Ba6Au2Al (Fmmm)

The starting structure is a calculated one from the Alexandria database (agm005764088).

Structure relaxed by r2SCAN in our DFT code. Also run on that structure: the hybrid HSE06 (our DFT code). Relaxed separately: PBEsol (our DFT code) and the machine-learned potential PET-OMAD-S.

Computing times, on virtual CPUs of a shared AMD EPYC server
Method | k-points | One run
r2SCAN (our DFT code) | 6×6×6 | 1.7 min on 1 CPU
r2SCAN (VASP) | 6×6×6 | not given
PBEsol (our DFT code) | 6×6×6 | 61 s on 1 CPU
r2SCAN+SOC (our DFT code) | 6×6×6 | 61 s on 4 CPUs
HSE06 (our DFT code) | 6×6×6 | 66 s on 12 CPUs
HISS (our DFT code) | 6×6×6 | 51 s on 12 CPUs
PET-OMAD-S | n/a | under 1 s on 1 CPU
One run is the wall time to compute the 9-atom cell from scratch, at fixed geometry with those k-points, plus any analysis of its bands, orbitals and charges, which differs between methods.

HSE06 tends to make a metal's bands too wide and its moments too large, so a GGA is often nearer to measurement. The density of states is a broadened average over interpolated bands, and can be 20% or more from the value at the Fermi level itself.

data_Ba6Au2Al
_symmetry_space_group_name_H-M 'Fmmm'
_symmetry_Int_Tables_number 69
_cell_length_a 5.829
_cell_length_b 15.401
_cell_length_c 17.371
_cell_angle_alpha 90
_cell_angle_beta 90
_cell_angle_gamma 90
loop_
_atom_site_label
_atom_site_fract_x
_atom_site_fract_y
_atom_site_fract_z
Al1 0 0 0
Ba1 0 0.373 0
Ba2 0 0.121 0.1703
Au1 0 0 0.34

Formation energy (eV/atom): r2SCAN gives −0.406, PBEsol gives −0.350, PET-OMAD-S gives −0.302
Volume per atom (Å³): r2SCAN gives 43.32, PBEsol gives 39.91, PET-OMAD-S gives 40.30
Bulk modulus (GPa): PBEsol gives 18, PET-OMAD-S gives 17
Density of states at E_F (states/eV per atom): r2SCAN gives 0.92, HSE06 gives 0.84, PBEsol gives 0.94
Shear modulus (GPa): PBEsol gives 10, PET-OMAD-S gives 11
Debye temperature from elasticity (K): PBEsol gives 128, PET-OMAD-S gives 132
Highest phonon at Γ (cm⁻¹): PBEsol gives 177, PET-OMAD-S gives 169

It has no band gap in r2SCAN. It has none in HSE06 or HISS either.

At 0 K, PBEsol finds no imaginary vibration at the zone centre.